Relaxed structures: C6H2B2Cl2O4

In C6H2B2Cl2O4, every B atom was replaced by Al or Ga. Each began in the structure of C6H2B2Cl2O4, and the atoms and the lattice relaxed within its symmetry.

C6H2B2Cl2O4 (P-1), relaxed in r2SCAN+D3(BJ) (our DFT code):
{"group": "P-1", "cell": {"a": 4.371, "b": 6.744, "c": 7.474, "alpha": 106.25, "beta": 103.36, "gamma": 91.88}, "sites": [["B", "2i", 0.4619, 0.7031, 0.755], ["C", "2i", 0.1235, 0.328, 0.0306], ["C", "2i", 0.146, 0.7072, 0.1189], ["C", "2i", 0.2621, 0.5259, 0.1443], ["Cl", "2i", 0.1806, 0.8128, 0.6181], ["H", "2i", 0.2538, 0.8602, 0.2063], ["O", "2i", 0.2978, 0.1822, 0.092], ["O", "2i", 0.4762, 0.4921, 0.7195]]}

C6H2Al2Cl2O4 (P-1), relaxed in rVV10 (our DFT code):
{"group": "P-1", "cell": {"a": 4.55, "b": 6.138, "c": 7.669, "alpha": 109.51, "beta": 94.44, "gamma": 90.64}, "sites": [["Al", "2i", 0.3477, 0.7915, 0.8474], ["C", "2i", 0.1228, 0.2928, 0.9972], ["C", "2i", 0.1262, 0.7145, 0.1264], ["C", "2i", 0.2518, 0.5044, 0.123], ["Cl", "2i", 0.1249, 0.7962, 0.5957], ["H", "2i", 0.205, 0.8746, 0.2344], ["O", "2i", 0.2896, 0.1058, 0.9986], ["O", "2i", 0.499, 0.5082, 0.7771]]}

C6H2Al2Cl2O4 (P-1), relaxed in HSE06+D3 (VASP):
{"group": "P-1", "cell": {"a": 4.567, "b": 6.059, "c": 7.866, "alpha": 108.51, "beta": 93.23, "gamma": 90.31}, "sites": [["Al", "2i", 0.3578, 0.7966, 0.8542], ["C", "2i", 0.1178, 0.7121, 0.1218], ["C", "2i", 0.1244, 0.292, 0.9961], ["C", "2i", 0.245, 0.501, 0.117], ["Cl", "2i", 0.1523, 0.8036, 0.611], ["H", "2i", 0.1915, 0.8702, 0.2257], ["O", "2i", 0.2916, 0.1055, 0.9973], ["O", "2i", 0.488, 0.4844, 0.2112]]}

C6H2Al2Cl2O4 (P-1), relaxed in LDA (CP2K):
{"group": "P-1", "cell": {"a": 4.522, "b": 6.016, "c": 7.291, "alpha": 107.58, "beta": 92.55, "gamma": 91.13}, "sites": [["Al", "2i", 0.3414, 0.7903, 0.8561], ["C", "2i", 0.1223, 0.7136, 0.1251], ["C", "2i", 0.1279, 0.293, 0.9967], ["C", "2i", 0.2509, 0.5029, 0.1235], ["Cl", "2i", 0.1056, 0.7928, 0.6017], ["H", "2i", 0.1905, 0.8749, 0.2381], ["O", "2i", 0.2958, 0.1082, 0.9973], ["O", "2i", 0.4957, 0.4882, 0.2228]]}

C6H2Ga2Cl2O4 (P-1), relaxed in rVV10 (our DFT code):
{"group": "P-1", "cell": {"a": 4.86, "b": 6.283, "c": 7.36, "alpha": 70.15, "beta": 81.03, "gamma": 89.69}, "sites": [["C", "2i", 0.1279, 0.7197, 0.8956], ["C", "2i", 0.142, 0.3061, 0.9871], ["C", "2i", 0.2638, 0.5257, 0.8734], ["Cl", "2i", 0.0908, 0.7932, 0.414], ["Ga", "2i", 0.3237, 0.7498, 0.1561], ["H", "2i", 0.2008, 0.8862, 0.7904], ["O", "2i", 0.299, 0.1302, 0.9799], ["O", "2i", 0.4854, 0.4576, 0.2347]]}

C6H2Ga2Cl2O4 (P-1), relaxed in HSE06+D3 (VASP):
{"group": "P-1", "cell": {"a": 4.764, "b": 6.131, "c": 7.678, "alpha": 71.87, "beta": 83.75, "gamma": 89.81}, "sites": [["C", "2i", 0.1218, 0.7149, 0.892], ["C", "2i", 0.1353, 0.2988, 0.9947], ["C", "2i", 0.2546, 0.5129, 0.8822], ["Cl", "2i", 0.1156, 0.7993, 0.3942], ["Ga", "2i", 0.334, 0.7727, 0.1461], ["H", "2i", 0.1953, 0.8767, 0.7915], ["O", "2i", 0.295, 0.1183, 0.9908], ["O", "2i", 0.4992, 0.5154, 0.7832]]}

C6H2Ga2Cl2O4 (P-1), relaxed in LDA (CP2K):
{"group": "P-1", "cell": {"a": 4.846, "b": 6.123, "c": 7.102, "alpha": 71.29, "beta": 82.59, "gamma": 89.08}, "sites": [["C", "2i", 0.1234, 0.7192, 0.8942], ["C", "2i", 0.1428, 0.3012, 0.9921], ["C", "2i", 0.2609, 0.519, 0.8767], ["Cl", "2i", 0.0858, 0.7897, 0.4105], ["Ga", "2i", 0.323, 0.7639, 0.1449], ["H", "2i", 0.1885, 0.8865, 0.782], ["O", "2i", 0.3019, 0.1228, 0.9863], ["O", "2i", 0.4928, 0.4719, 0.2268]]}
